AgZnGa (I4mm)

The starting structure is a calculated one from the Alexandria database (agm001835229).

Method
Structure relaxed by r2SCAN in our DFT code. Relaxed separately: PBEsol (our DFT code) and the machine-learned potential PET-OMAD-S.

Computing times, on virtual CPUs of a shared AMD EPYC server
Method | k-points | One run
r2SCAN (our DFT code) | 11×11×11 | 33 s on 1 CPU
r2SCAN (VASP) | 11×11×11 | not given
PBEsol (our DFT code) | 11×11×11 | 27 s on 1 CPU
TASK (VASP) | 11×11×11 | not given
r2SCAN+rVV10 (our DFT code) | 11×11×11 | 20 s on 1 CPU
HSE06 (our DFT code) | 10×10×10 | 50 s on 4 CPUs
HISS (our DFT code) | 10×10×10 | 42 s on 4 CPUs
PET-OMAD-S | n/a | under 1 s on 1 CPU
One run is the wall time to compute the 3-atom cell from scratch, at fixed geometry with those k-points, plus any analysis of its bands, orbitals and charges, which differs between methods.

The Fermi velocity is from interpolated bands, which at times puts it 10 to 20% too low. The density of states is a broadened average over interpolated bands, and can be 20% or more from the value at the Fermi level itself.

Properties
Property | Method and value
Formation energy (eV/atom) | r2SCAN gives 0.040, PBEsol gives −0.021, PET-OMAD-S gives −0.013
Volume per atom (Å³) | r2SCAN gives 16.30, PBEsol gives 15.90, PET-OMAD-S gives 15.97
Density of states at E_F (states/eV per atom) | r2SCAN gives 0.21, PBEsol gives 0.21
Highest phonon at Γ (cm⁻¹) | PBEsol gives 184, PET-OMAD-S gives 189
Mean Fermi velocity (10⁵ m/s) | r2SCAN gives 13.3, PBEsol gives 13.1

It has no band gap in r2SCAN. It has none in HSE06 or HISS either.

Stability
At 0 K, PET-OMAD-S finds almost no stiffness against one strain. In r2SCAN it is unstable against its elements.

Structure
The crystal is tetragonal (I4mm). Its primitive cell in JSON:
{"lattice_angstrom": [[3.4755, 0.0, 0.0], [0.0, 3.4755, 0.0], [-1.7378, 1.7378, 4.0487]], "species": ["Zn", "Ga", "Ag"], "fractional": [[0.3351, 0.6649, 0.6701], [0.667, 0.333, 0.3339], [0.9993, 0.0007, 0.9986]]}